Bi2Sb6SeSTe10 (Pm)

This crystal was modelled from BiSb3SeTe5 (R3m; itself made from BiSb3Te6 by substitution) by replacing 50% of the Se by S in an ordered pattern.

PBE+D3(BJ): plane-wave DFT (VASP), gave the structure
PBE0: hybrid DFT (VASP), at the PBE+D3(BJ) geometry
PET-OMAD-S+D3(BJ): machine-learned potential, relaxed for itself

Computing times, on virtual CPUs of a shared server
Method | k-points | One run
PBE+D3(BJ) (VASP) | 5×3×1 | 6.9 min on 2 CPUs
r2SCAN+D3(BJ) (VASP) | 5×3×1 | 17 min on 2 CPUs
PBE0 (VASP) | 3×2×1 | 8.1 min on 6 CPUs
PET-OMAD-S+D3(BJ) | n/a | under 1 s on 1 CPU
One run is the wall time to compute the 20-atom cell from scratch, at fixed geometry with those k-points, plus any analysis of its bands, orbitals and charges, which differs between methods.

Spin-orbit coupling is left out of the properties listed below, though the crystal holds Bi and Te. The formation energy's elemental references include the S8 molecule.

The crystal is monoclinic (Pm). Its primitive cell in POSCAR format:
Bi2Sb6SeSTe10
1.0
-4.2465 0 0
0 -7.3558 0.0004
0.0001 2.4508 19.6911
S Se Sb Te Bi
1 1 6 10 2
Direct
0 0.9994 0.9984
0.5 0.4994 0.9985
0.5 0.8116 0.9159
0 0.3014 0.9133
0 0.6976 0.0842
0.5 0.1875 0.0816
0.5 0.7009 0.6049
0 0.2012 0.6051
0 0.387 0.1682
0.5 0.8912 0.172
0 0.8969 0.6921
0.5 0.398 0.6923
0.5 0.6015 0.3063
0 0.103 0.3066
0.5 0.1078 0.8252
0 0.6119 0.8289
0.5 0.0015 0.5047
0 0.5017 0.5047
0 0.8001 0.3982
0.5 0.3004 0.3987

Property | PBE+D3(BJ) | PBE0 | PET-OMAD-S+D3(BJ)
Band gap (eV) | 0.02 | 0.82 | n/a
Formation energy (eV/atom) | −0.186 | n/a | −0.181
Volume per atom (Å³) | 30.75 | n/a | 28.96
Bulk modulus (GPa) | n/a | n/a | 48

The PBE+D3(BJ) gap is so narrow that the bands may be crossed or inverted.

At 0 K, PET-OMAD-S+D3(BJ) finds no imaginary vibration in a supercell of 40 atoms.